Relaxed structures: La2CuO4

In La2CuO4, every Cu atom was replaced by Ni, Zn or Pd. Each began in the structure of La2CuO4, and the atoms and the lattice relaxed within its symmetry.

La2CuO4 (Cmce), relaxed in PBE (VASP):
{"group": "Cmce", "cell": {"a": 5.339, "b": 13.127, "c": 5.594}, "sites": [["Cu", "4a", 0, 0, 0], ["La", "8f", 0, 0.1393, 0.5162], ["O", "8e", 0.25, 0.013, 0.25], ["O", "8f", 0, 0.1877, 0.9313]]}

La2NiO4 (Cmce), spin-polarized, not the ground state, relaxed in PBE (VASP):
{"group": "Cmce", "cell": {"a": 5.406, "b": 12.707, "c": 5.593}, "sites": [["La", "8f", 0, 0.137, 0.5143], ["Ni", "4a", 0, 0, 0], ["O", "8e", 0.25, 0.0129, 0.25], ["O", "8f", 0, 0.1812, 0.9444]]}

La2PdO4 (Cmce), unstable to distortion according to a learned potential, relaxed in PBE (VASP):
{"group": "Cmce", "cell": {"a": 5.441, "b": 16.341, "c": 4.816}, "sites": [["La", "8f", 0, 0.1576, 0.5121], ["O", "8e", 0.25, 0.0564, 0.75], ["O", "8f", 0, 0.1956, 0.0217], ["Pd", "4a", 0, 0, 0]]}

La2PdO4 (Cmce), held on the lattice of La2CuO4, relaxed in PBE (VASP):
{"group": "Cmce", "cell": {"a": 5.339, "b": 13.127, "c": 5.594}, "sites": [["La", "8f", 0, 0.1442, 0.5167], ["O", "8e", 0.25, 0.0385, 0.25], ["O", "8f", 0, 0.1937, 0.9196], ["Pd", "4a", 0, 0, 0]]}
